Relaxed structures: Sc3In2N5

In Sc3In2N5, one In atom in 6 was replaced by Co, Cd or Pb. All runs used one cell of 30 atoms, in which the atoms and the lattice relaxed.

Co substituting for In in Sc3In2N5 (C2/m), 1 in 6, relaxed in PBE:
30
Lattice="-5.0624 0 5.0578 5.1114 0 5.1061 0.0245 6.8431 5.082" pbc="T T T"
N 1.088 0 2.049
In -1.055 0 3.004
N -1.045 2.269 3.054
N -3.114 0 4.029
N 2.008 2.277 4.149
Sc 1.972 0 4.151
Sc 0.026 2.275 5.136
N 0.03 4.568 5.096
N 0.083 0 5.198
N 3.038 0 6.041
N -1.976 2.276 6.01
Sc -1.931 0 6.14
Sc 3.051 2.242 6.109
Sc -2.036 4.601 6.085
Co 1.058 0 7.085
N 1.098 2.149 7.107
In -4.024 2.263 7.098
In 1.063 4.58 7.122
N -0.86 0 8.055
In -0.973 2.274 8.13
N -1.021 4.575 8.136
In 4.114 4.569 8.154
Sc 2.06 2.238 9.128
Sc -3.027 4.605 9.103
N 2.032 4.566 9.231
Sc 0.068 0 10.086
N 0.055 2.275 10.178
Sc 0.051 4.568 10.218
N -1.952 4.567 11.092
N 1.123 4.694 12.189

Cd substituting for In in Sc3In2N5 (C2/m), 1 in 6, relaxed in PBE:
30
Lattice="-5.1656 0 5.1377 5.1599 0 5.1312 -0.0029 6.8815 5.1344" pbc="T T T"
N 1.08 0 2.044
In -1.071 0 3.067
N -1.102 2.295 3.089
Sc 2.048 0 4.129
N -3.13 0 4.246
N 2.012 2.288 4.213
N -0.03 0 5.093
N 0.004 4.589 5.118
Sc 0.005 2.287 5.153
N 3.195 0 6.042
N -2.008 2.288 6.075
Sc -2.044 0 6.179
Sc 3.093 2.282 6.154
Sc -2.07 4.599 6.157
Cd 1.044 0 7.186
In -4.125 2.273 7.195
N 1.094 2.361 7.173
In 1.038 4.608 7.191
In -1.036 2.288 8.209
N -1.104 4.587 8.223
In 4.126 4.594 8.206
N -1.163 0 8.253
Sc 2.05 2.283 9.237
Sc -3.113 4.599 9.24
N 2.009 4.594 9.348
Sc -0.001 0 10.237
N 0.001 2.293 10.252
Sc 0.002 4.594 10.287
N -2.011 4.593 11.21
N 1.091 4.52 12.307

Pb substituting for In in Sc3In2N5 (C2/m), 1 in 6, spin-polarized, relaxed in PBE:
30
Lattice="-5.1842 0 5.1774 5.1826 0 5.1751 -0.0008 6.9134 5.1763" pbc="T T T"
Sc 0.014 0 0.02
N 1.086 0 2.059
In -1.048 0 3.095
N -1.108 2.303 3.113
Sc 2.066 0 4.143
N -3.159 0 4.322
N 2.022 2.301 4.255
N -0.026 0 5.112
Sc -0.001 2.321 5.157
N 0 4.601 5.159
N 3.217 0 6.091
N -2.007 2.3 6.114
Sc -2.063 0 6.2
Sc 3.131 2.324 6.199
Sc -2.053 4.59 6.2
Pb 1.043 0 7.242
In -4.141 2.282 7.248
N 1.102 2.39 7.24
In 1.043 4.631 7.246
N -1.174 0 8.322
In -1.057 2.312 8.283
N -1.109 4.61 8.29
In 4.127 4.601 8.282
Sc 2.067 2.322 9.338
Sc -3.116 4.591 9.339
N 2.021 4.612 9.432
N -0.001 2.312 10.335
Sc -0.002 4.592 10.334
N -2.008 4.613 11.29
N 1.101 4.524 12.416
